Crystal record: ScV2 (I4/mmm)

The starting structure is a calculated one from the Alexandria database (agm001851612).

How was it computed?
Structure relaxed by r2SCAN in our DFT code. Also run on that structure: the hybrid HSE06 (our DFT code). Relaxed separately: PBEsol (our DFT code) and the machine-learned potential SevenNet-l3i5.

Computing times, on virtual CPUs of a shared AMD EPYC server
Method | k-points | One run
r2SCAN (our DFT code) | 11×11×11 | 26 s on 1 CPU
r2SCAN (VASP) | 11×11×11 | not given
PBEsol (our DFT code) | 11×11×11 | 22 s on 1 CPU
OFR2 (VASP) | 11×11×11 | not given
MS-PBEl (VASP) | 11×11×11 | not given
r2SCAN (our DFT code, second run) | 11×11×11 | 36 s on 1 CPU
HSE06 (our DFT code) | 10×10×10 | 54 s on 4 CPUs
SevenNet-l3i5 | n/a | under 1 s on 1 CPU
PBEsol+DMFT (w2dynamics) | 12×12×12 | not given
One run is the wall time to compute the 3-atom cell from scratch, at fixed geometry with those k-points, plus any analysis of its bands, orbitals and charges, which differs between methods. DMFT's k-points and times are for primitive cells, which can have fewer atoms, and one run covers its bands and all the iterations of its loop.

The Fermi velocity is from interpolated bands, which at times puts it 10 to 20% too low. HSE06 tends to make a metal's bands too wide and its moments too large, so a GGA is often nearer to measurement. The density of states is a broadened average over interpolated bands, and can be 20% or more from the value at the Fermi level itself.

What does the calculation predict?
Property | Method and value
Formation energy (eV/atom) | r2SCAN gives 0.112, PBEsol gives 0.123, SevenNet-l3i5 gives 0.097
Volume per atom (Å³) | r2SCAN gives 16.80, PBEsol gives 16.23, SevenNet-l3i5 gives 16.50
Bulk modulus (GPa) | PBEsol gives 115
Density of states at E_F (states/eV per atom) | r2SCAN gives 0.85, HSE06 gives 0.65, PBEsol gives 0.99
Shear modulus (GPa) | PBEsol gives 54
Debye temperature from elasticity (K) | PBEsol gives 432
Highest phonon at Γ (cm⁻¹) | PBEsol gives 281, SevenNet-l3i5 gives 235
Mean Fermi velocity (10⁵ m/s) | r2SCAN gives 3.0, HSE06 gives 3.8, PBEsol gives 2.7

It has no band gap in r2SCAN, and the states at the Fermi level are mainly V d. It has none in HSE06 either. Dynamical mean-field theory (PBEsol+DMFT in w2dynamics; U = 4.9 eV and J = 0.64 eV on V d) describes the paramagnet at 600 K. Such results depend on U and J. The paramagnet is a Fermi liquid. It has a mass enhancement of 1.3 and no large unscreened d moment.

What is known of its stability?
At 0 K, PBEsol finds no imaginary vibration at the zone centre, though SevenNet-l3i5 finds almost no stiffness against one strain. In r2SCAN it is unstable against its elements.

Where are the atoms?
The crystal is tetragonal (I4/mmm). Its primitive cell in POSCAR format:
ScV2
1.0
0 -3.2098 0
-3.2098 0 0
1.6049 -1.6049 -4.892
Sc V
1 2
Direct
0 0 0
0.2985 0.7015 0.403
0.7015 0.2985 0.597